Crystal record: SrMgCu2Zn2 (P-3m1)

SrMgCu2Zn2 was derived from SrMgAg2Zn2 (P-3m1) by replacing Ag by Cu.

The DFT code relaxed the cell in r2SCAN, with the DFT code's soft PAW datasets, plane waves to 500 eV, Gaussian smearing of 0.1 eV. A copy was also relaxed with the hybrid HSE06.

Computing times, on virtual CPUs of a shared Intel Xeon server
Method | k-points | One run
r2SCAN | 9×9×5 | 70 s on 1 CPU
r2SCAN+rVV10 | 9×9×5 | 60 s on 1 CPU
HSE03 | 7×7×4 | 2.3 min on 2 CPUs
HSE06 | 7×7×4 | 2.2 min on 2 CPUs
One run is the wall time to compute the 6-atom cell from scratch, at fixed geometry with those k-points, plus any analysis of its bands, orbitals and charges, which differs between methods.

The plasma energy is the unscreened one, from the bands' slopes on the Fermi surface, which was sampled on a fine grid of its own, and not on the k-mesh. It is not the plasmon's energy, which is shifted by transitions between bands. Among metals that have been measured, Drude fits to optical data mostly come within 10% of such values for simple and noble metals. They are up to about 40% lower for transition metals and their compounds, and lower still for strongly correlated ones. The mean over directions is a root mean square, and can be far from the value in any one direction: here the values in the basal plane and along c differ by a factor of up to 2.0. The resistivity is only the part that phonons cause in a perfect, ordered crystal, by the Boltzmann equation with harmonic phonons and no thermal expansion. In tests, half of 74 compounds measured 1.1 to 2 times r2SCAN's value, or 1.2 to 2.1 times PBEsol's, in part from their defects. A quarter measured more, carbides often several times as much, and a few about a third less than was computed. The mean over directions is the inverse of the mean conductivity, and is near a polycrystal's value. HSE06 tends to make a metal's bands too wide and its moments too large, so a GGA is often nearer to measurement.

The crystal is trigonal (P-3m1). Its primitive cell in POSCAR format:
SrMgCu2Zn2
1.0
4.3223 0 0
-2.1611 3.7432 0
0 0 7.1758
Mg Zn Sr Cu
1 2 1 2
Direct
0 0 0.5
0.3333 0.6667 0.6828
0.6667 0.3333 0.3172
0 0 0
0.3333 0.6667 0.3262
0.6667 0.3333 0.6738

Method | Formation energy (eV/atom) | Volume per atom (Å³) | Resistivity from phonons at 300 K (mean over directions), in μΩ cm | Drude plasma energy (mean over directions), in eV
r2SCAN | −0.174 | 19.35 | 8.6 | 5.97
HSE06 | −0.161 | 20.25 | n/a | n/a

It has no band gap in r2SCAN. It has none in HSE03 or HSE06 either.

At 0 K, r2SCAN finds no imaginary vibration in a supercell of 108 atoms.